Relaxed structures: In2Sb2Se3Te3

In In2Sb2Se3Te3, a fraction x of the Sb atoms was replaced by Sc. Every composition used one cell of 10 atoms with 2 of these sites, and the atoms and the lattice relaxed.

In2Sb2Se3Te3 (Imm2), unstable to distortion according to a learned potential, relaxed in PBEsol (VASP):
{"group": "Imm2", "cell": {"a": 4.207, "b": 5.938, "c": 21.948}, "sites": [["In", "2b", 0, 0.5, 0.089], ["In", "2b", 0, 0.5, 0.8993], ["Sb", "2b", 0, 0.5, 0.3062], ["Sb", "2b", 0, 0.5, 0.7061], ["Se", "2a", 0, 0, 0.3081], ["Se", "2a", 0, 0, 0.4993], ["Se", "2a", 0, 0, 0.8902], ["Te", "2a", 0, 0, 0.108], ["Te", "2a", 0, 0, 0.6958], ["Te", "2b", 0, 0.5, 0.4981]]}
